Relaxed structures: Mn3FeSn2F12

In Mn3FeSn2F12, every Sn atom was replaced by Ge or Pb. Each began in the structure of Mn3FeSn2F12, and the atoms and the lattice relaxed within its symmetry.

Mn3FeSn2F12 (C2), spin-polarized, relaxed in r2SCAN:
{"group": "C2", "cell": {"a": 11.501, "b": 9.591, "c": 5.539, "beta": 118.61}, "sites": [["F", "4c", 0.1067, 0.506, 0.9471], ["F", "4c", 0.1084, 0.1915, 0.9234], ["F", "4c", 0.109, 0.801, 0.9212], ["F", "4c", 0.1134, 0.335, 0.4408], ["F", "4c", 0.1135, 0.9989, 0.4822], ["F", "4c", 0.1162, 0.6642, 0.4423], ["Fe", "2a", 0, 0.6648, 0], ["Mn", "2a", 0, 0.3404, 0], ["Mn", "2b", 0, 0.169, 0.5], ["Mn", "2b", 0, 0.8285, 0.5], ["Sn", "4c", 0.2474, 0.5019, 0.7443]]}

Mn3FeSn2F12 (C2), spin-polarized, relaxed in r2SCAN+rVV10:
{"group": "C2", "cell": {"a": 11.328, "b": 9.591, "c": 5.531, "beta": 119.19}, "sites": [["F", "4c", 0.1082, 0.5062, 0.9479], ["F", "4c", 0.1104, 0.1927, 0.9259], ["F", "4c", 0.1116, 0.8, 0.9238], ["F", "4c", 0.1149, 0.3343, 0.4422], ["F", "4c", 0.1158, 0.9988, 0.4893], ["F", "4c", 0.1176, 0.6647, 0.4435], ["Fe", "2a", 0, 0.6644, 0], ["Mn", "2a", 0, 0.3415, 0], ["Mn", "2b", 0, 0.1695, 0.5], ["Mn", "2b", 0, 0.8278, 0.5], ["Sn", "4c", 0.2493, 0.0017, 0.2515]]}

Mn3FeSn2F12 (C2), spin-polarized, relaxed in HSE06:
{"group": "C2", "cell": {"a": 11.657, "b": 9.616, "c": 5.574, "beta": 118.3}, "sites": [["F", "4c", 0.1058, 0.5056, 0.9493], ["F", "4c", 0.1062, 0.8048, 0.9201], ["F", "4c", 0.1065, 0.1881, 0.9227], ["F", "4c", 0.1112, 0.9992, 0.4734], ["F", "4c", 0.112, 0.3339, 0.4388], ["F", "4c", 0.1147, 0.6652, 0.4413], ["Fe", "2a", 0, 0.6654, 0], ["Mn", "2a", 0, 0.3387, 0], ["Mn", "2b", 0, 0.1682, 0.5], ["Mn", "2b", 0, 0.8297, 0.5], ["Sn", "4c", 0.2451, 0.5021, 0.7405]]}

Mn3FeGe2F12 (C2), spin-polarized, relaxed in PBEsol:
{"group": "C2", "cell": {"a": 10.957, "b": 9.489, "c": 5.45, "beta": 119.25}, "sites": [["F", "4c", 0.1072, 0.19, 0.9215], ["F", "4c", 0.1107, 0.8046, 0.9253], ["F", "4c", 0.1115, 0.5064, 0.9416], ["F", "4c", 0.119, 0.9975, 0.4735], ["F", "4c", 0.123, 0.3473, 0.4583], ["F", "4c", 0.1249, 0.6535, 0.4565], ["Fe", "2a", 0, 0.6626, 0], ["Ge", "4c", 0.2462, 0.5005, 0.7325], ["Mn", "2a", 0, 0.3431, 0], ["Mn", "2b", 0, 0.1677, 0.5], ["Mn", "2b", 0, 0.8268, 0.5]]}

Mn3FeGe2F12 (C2), spin-polarized, relaxed in r2SCAN+rVV10:
{"group": "C2", "cell": {"a": 10.635, "b": 9.685, "c": 5.514, "beta": 120.4}, "sites": [["F", "4c", 0.1061, 0.2004, 0.9131], ["F", "4c", 0.11, 0.7945, 0.9171], ["F", "4c", 0.1115, 0.5058, 0.9315], ["F", "4c", 0.1253, 0.9971, 0.4966], ["F", "4c", 0.1295, 0.3557, 0.4669], ["F", "4c", 0.1321, 0.6469, 0.465], ["Fe", "2a", 0, 0.6569, 0], ["Ge", "4c", 0.2469, 0.0003, 0.2669], ["Mn", "2a", 0, 0.348, 0], ["Mn", "2b", 0, 0.1685, 0.5], ["Mn", "2b", 0, 0.8251, 0.5]]}

Mn3FePb2F12 (C2), spin-polarized, relaxed in PBEsol:
{"group": "C2", "cell": {"a": 11.8, "b": 9.478, "c": 5.521, "beta": 117.76}, "sites": [["F", "4c", 0.1073, 0.5074, 0.9641], ["F", "4c", 0.1077, 0.9978, 0.4676], ["F", "4c", 0.108, 0.1829, 0.9279], ["F", "4c", 0.1088, 0.3221, 0.428], ["F", "4c", 0.1094, 0.8122, 0.9303], ["F", "4c", 0.1096, 0.6754, 0.4286], ["Fe", "2a", 0, 0.6695, 0], ["Mn", "2a", 0, 0.3385, 0], ["Mn", "2b", 0, 0.1669, 0.5], ["Mn", "2b", 0, 0.8282, 0.5], ["Pb", "4c", 0.2497, 0.0007, 0.2507]]}

Mn3FePb2F12 (C2), spin-polarized, relaxed in r2SCAN+rVV10:
{"group": "C2", "cell": {"a": 11.68, "b": 9.502, "c": 5.544, "beta": 118.25}, "sites": [["F", "4c", 0.1086, 0.5071, 0.9659], ["F", "4c", 0.1093, 0.9979, 0.4717], ["F", "4c", 0.1095, 0.1845, 0.928], ["F", "4c", 0.1104, 0.3215, 0.4286], ["F", "4c", 0.111, 0.8105, 0.9295], ["F", "4c", 0.111, 0.6761, 0.4286], ["Fe", "2a", 0, 0.669, 0], ["Mn", "2a", 0, 0.3386, 0], ["Mn", "2b", 0, 0.1674, 0.5], ["Mn", "2b", 0, 0.8284, 0.5], ["Pb", "4c", 0.2492, 0.0007, 0.2494]]}

Mn3FePb2F12 (C2), spin-polarized, relaxed in HSE06:
{"group": "C2", "cell": {"a": 11.879, "b": 9.591, "c": 5.59, "beta": 117.99}, "sites": [["F", "4c", 0.1066, 0.5063, 0.9622], ["F", "4c", 0.1074, 0.9984, 0.4667], ["F", "4c", 0.1074, 0.1822, 0.9276], ["F", "4c", 0.1077, 0.8128, 0.9283], ["F", "4c", 0.1081, 0.3226, 0.428], ["F", "4c", 0.1092, 0.6755, 0.4289], ["Fe", "2a", 0, 0.6684, 0], ["Mn", "2a", 0, 0.3376, 0], ["Mn", "2b", 0, 0.1671, 0.5], ["Mn", "2b", 0, 0.8292, 0.5], ["Pb", "4c", 0.2498, 0.5011, 0.7485]]}

Mn3FeGe2F12 (C2), held on the lattice of Mn3FeSn2F12, spin-polarized, relaxed in r2SCAN:
{"group": "C2", "cell": {"a": 11.502, "b": 9.587, "c": 5.54, "beta": 118.61}, "sites": [["F", "4c", 0.1003, 0.2027, 0.9022], ["F", "4c", 0.1023, 0.5047, 0.9182], ["F", "4c", 0.1026, 0.7917, 0.9066], ["F", "4c", 0.117, 0.9971, 0.4855], ["F", "4c", 0.1228, 0.3596, 0.4604], ["F", "4c", 0.1242, 0.6445, 0.4593], ["Fe", "2a", 0, 0.6596, 0], ["Ge", "4c", 0.2304, 0.5014, 0.721], ["Mn", "2a", 0, 0.3439, 0], ["Mn", "2b", 0, 0.161, 0.5], ["Mn", "2b", 0, 0.8323, 0.5]]}

Mn3FeGe2F12 (C2), held on the lattice of Mn3FeSn2F12, spin-polarized, relaxed in PBEsol:
{"group": "C2", "cell": {"a": 11.56, "b": 9.484, "c": 5.5, "beta": 118.34}, "sites": [["F", "4c", 0.1003, 0.1966, 0.9065], ["F", "4c", 0.1027, 0.7978, 0.9109], ["F", "4c", 0.1043, 0.5051, 0.926], ["F", "4c", 0.1151, 0.9975, 0.4726], ["F", "4c", 0.1219, 0.3541, 0.457], ["F", "4c", 0.1233, 0.6487, 0.4547], ["Fe", "2a", 0, 0.6612, 0], ["Ge", "4c", 0.2325, 0.5011, 0.7192], ["Mn", "2a", 0, 0.3427, 0], ["Mn", "2b", 0, 0.1621, 0.5], ["Mn", "2b", 0, 0.832, 0.5]]}

Mn3FeGe2F12 (C2), held on the lattice of Mn3FeSn2F12, spin-polarized, relaxed in r2SCAN+rVV10:
{"group": "C2", "cell": {"a": 11.33, "b": 9.589, "c": 5.531, "beta": 119.18}, "sites": [["F", "4c", 0.1022, 0.202, 0.906], ["F", "4c", 0.1046, 0.5049, 0.9225], ["F", "4c", 0.1048, 0.7926, 0.9104], ["F", "4c", 0.1188, 0.9971, 0.4865], ["F", "4c", 0.124, 0.3583, 0.4621], ["F", "4c", 0.1256, 0.6454, 0.4607], ["Fe", "2a", 0, 0.6591, 0], ["Ge", "4c", 0.2357, 0.5011, 0.7247], ["Mn", "2a", 0, 0.3448, 0], ["Mn", "2b", 0, 0.1627, 0.5], ["Mn", "2b", 0, 0.8307, 0.5]]}

Mn3FeGe2F12 (C2), held on the lattice of Mn3FeSn2F12, spin-polarized, relaxed in HSE06:
{"group": "C2", "cell": {"a": 11.656, "b": 9.612, "c": 5.574, "beta": 118.34}, "sites": [["F", "4c", 0.0978, 0.2018, 0.8992], ["F", "4c", 0.0995, 0.793, 0.9029], ["F", "4c", 0.1012, 0.5044, 0.9197], ["F", "4c", 0.115, 0.9972, 0.4803], ["F", "4c", 0.1229, 0.3602, 0.46], ["F", "4c", 0.1239, 0.6439, 0.4595], ["Fe", "2a", 0, 0.66, 0], ["Ge", "4c", 0.2274, 0.5015, 0.7177], ["Mn", "2a", 0, 0.3429, 0], ["Mn", "2b", 0, 0.1593, 0.5], ["Mn", "2b", 0, 0.834, 0.5]]}
